Relaxed structures: Ni2Ge

In Ni2Ge, one Ge atom in 12 was replaced by Sc or Ta. All runs used one cell of 36 atoms, in which the atoms and the lattice relaxed.

Sc substituting for Ge in Ni2Ge (P63/mmc), 1 in 12, relaxed in r2SCAN (our DFT code):
{"group": "P-62m", "cell": {"a": 6.935, "c": 10.075}, "sites": [["Ge", "1b", 0, 0, 0.5], ["Ge", "2c", "1/3", "2/3", 0], ["Ge", "2d", "1/3", "2/3", 0.5], ["Ge", "6i", 0, 0.6718, 0.2446], ["Ni", "2e", 0, 0, 0.2679], ["Ni", "3f", 0, 0.6503, 0], ["Ni", "3g", 0, 0.6679, 0.5], ["Ni", "4h", "1/3", "2/3", 0.2514], ["Ni", "6i", 0, 0.3336, 0.1273], ["Ni", "6i", 0, 0.3391, 0.376], ["Sc", "1a", 0, 0, 0]]}

Sc substituting for Ge in Ni2Ge (P63/mmc), 1 in 12, relaxed in PBEsol (our DFT code):
{"group": "P-62m", "cell": {"a": 6.92, "c": 10.031}, "sites": [["Ge", "1b", 0, 0, 0.5], ["Ge", "2c", "1/3", "2/3", 0], ["Ge", "2d", "1/3", "2/3", 0.5], ["Ge", "6i", 0, 0.6712, 0.2451], ["Ni", "2e", 0, 0, 0.2664], ["Ni", "3f", 0, 0.6514, 0], ["Ni", "3g", 0, 0.6678, 0.5], ["Ni", "4h", "1/3", "2/3", 0.2513], ["Ni", "6i", 0, 0.3336, 0.1271], ["Ni", "6i", 0, 0.3386, 0.376], ["Sc", "1a", 0, 0, 0]]}

Sc substituting for Ge in Ni2Ge (P63/mmc), 1 in 12, relaxed in BEEF-vdW (VASP):
{"group": "P-62m", "cell": {"a": 7.049, "c": 10.221}, "sites": [["Ge", "1b", 0, 0, 0.5], ["Ge", "2c", "1/3", "2/3", 0], ["Ge", "2d", "1/3", "2/3", 0.5], ["Ge", "6i", 0, 0.6714, 0.2449], ["Ni", "2e", 0, 0, 0.2667], ["Ni", "3f", 0, 0.6508, 0], ["Ni", "3g", 0, 0.6679, 0.5], ["Ni", "4h", "1/3", "2/3", 0.2514], ["Ni", "6i", 0, 0.3329, 0.1271], ["Ni", "6i", 0, 0.3388, 0.376], ["Sc", "1a", 0, 0, 0]]}

Sc substituting for Ge in Ni2Ge (P63/mmc), 1 in 12, relaxed in HSE06 (our DFT code):
{"group": "P-62m", "cell": {"a": 6.912, "c": 10.106}, "sites": [["Ge", "1b", 0, 0, 0.5], ["Ge", "2c", "1/3", "2/3", 0], ["Ge", "2d", "1/3", "2/3", 0.5], ["Ge", "6i", 0, 0.672, 0.2458], ["Ni", "2e", 0, 0, 0.2698], ["Ni", "3f", 0, 0.6501, 0], ["Ni", "3g", 0, 0.6676, 0.5], ["Ni", "4h", "1/3", "2/3", 0.2497], ["Ni", "6i", 0, 0.3321, 0.1272], ["Ni", "6i", 0, 0.3397, 0.3757], ["Sc", "1a", 0, 0, 0]]}

Ta substituting for Ge in Ni2Ge (P63/mmc), 1 in 12, relaxed in r2SCAN (our DFT code):
{"group": "P-62m", "cell": {"a": 6.937, "c": 10.051}, "sites": [["Ge", "1b", 0, 0, 0.5], ["Ge", "2c", "1/3", "2/3", 0], ["Ge", "2d", "1/3", "2/3", 0.5], ["Ge", "6i", 0, 0.6694, 0.2484], ["Ni", "2e", 0, 0, 0.2612], ["Ni", "3f", 0, 0.6513, 0], ["Ni", "3g", 0, 0.6677, 0.5], ["Ni", "4h", "1/3", "2/3", 0.2485], ["Ni", "6i", 0, 0.3251, 0.1244], ["Ni", "6i", 0, 0.3381, 0.3749], ["Ta", "1a", 0, 0, 0]]}

Ta substituting for Ge in Ni2Ge (P63/mmc), 1 in 12, relaxed in PBEsol (our DFT code):
{"group": "P-62m", "cell": {"a": 6.924, "c": 10.012}, "sites": [["Ge", "1b", 0, 0, 0.5], ["Ge", "2c", "1/3", "2/3", 0], ["Ge", "2d", "1/3", "2/3", 0.5], ["Ge", "6i", 0, 0.669, 0.2488], ["Ni", "2e", 0, 0, 0.2603], ["Ni", "3f", 0, 0.6516, 0], ["Ni", "3g", 0, 0.6676, 0.5], ["Ni", "4h", "1/3", "2/3", 0.2485], ["Ni", "6i", 0, 0.3253, 0.1245], ["Ni", "6i", 0, 0.3378, 0.3749], ["Ta", "1a", 0, 0, 0]]}

Ta substituting for Ge in Ni2Ge (P63/mmc), 1 in 12, relaxed in BEEF-vdW (VASP):
{"group": "P-62m", "cell": {"a": 7.052, "c": 10.194}, "sites": [["Ge", "1b", 0, 0, 0.5], ["Ge", "2c", "1/3", "2/3", 0], ["Ge", "2d", "1/3", "2/3", 0.5], ["Ge", "6i", 0, 0.6693, 0.2484], ["Ni", "2e", 0, 0, 0.2604], ["Ni", "3f", 0, 0.6516, 0], ["Ni", "3g", 0, 0.6677, 0.5], ["Ni", "4h", "1/3", "2/3", 0.2484], ["Ni", "6i", 0, 0.3245, 0.1243], ["Ni", "6i", 0, 0.3379, 0.3749], ["Ta", "1a", 0, 0, 0]]}

Ta substituting for Ge in Ni2Ge (P63/mmc), 1 in 12, relaxed in r2SCAN+SOC (our DFT code):
{"group": "P-62m", "cell": {"a": 6.937, "c": 10.05}, "sites": [["Ge", "1b", 0, 0, 0.5], ["Ge", "2c", "1/3", "2/3", 0], ["Ge", "2d", "1/3", "2/3", 0.5], ["Ge", "6i", 0, 0.6694, 0.2484], ["Ni", "2e", 0, 0, 0.2612], ["Ni", "3f", 0, 0.6514, 0], ["Ni", "3g", 0, 0.6677, 0.5], ["Ni", "4h", "1/3", "2/3", 0.2484], ["Ni", "6i", 0, 0.325, 0.1244], ["Ni", "6i", 0, 0.3381, 0.3749], ["Ta", "1a", 0, 0, 0]]}

Ta substituting for Ge in Ni2Ge (P63/mmc), 1 in 12, relaxed in HSE06 (our DFT code):
{"group": "P-62m", "cell": {"a": 6.913, "c": 10.082}, "sites": [["Ge", "1b", 0, 0, 0.5], ["Ge", "2c", "1/3", "2/3", 0], ["Ge", "2d", "1/3", "2/3", 0.5], ["Ge", "6i", 0, 0.6698, 0.2497], ["Ni", "2e", 0, 0, 0.2639], ["Ni", "3f", 0, 0.6512, 0], ["Ni", "3g", 0, 0.6677, 0.5], ["Ni", "4h", "1/3", "2/3", 0.2465], ["Ni", "6i", 0, 0.3229, 0.1239], ["Ni", "6i", 0, 0.3395, 0.3744], ["Ta", "1a", 0, 0, 0]]}
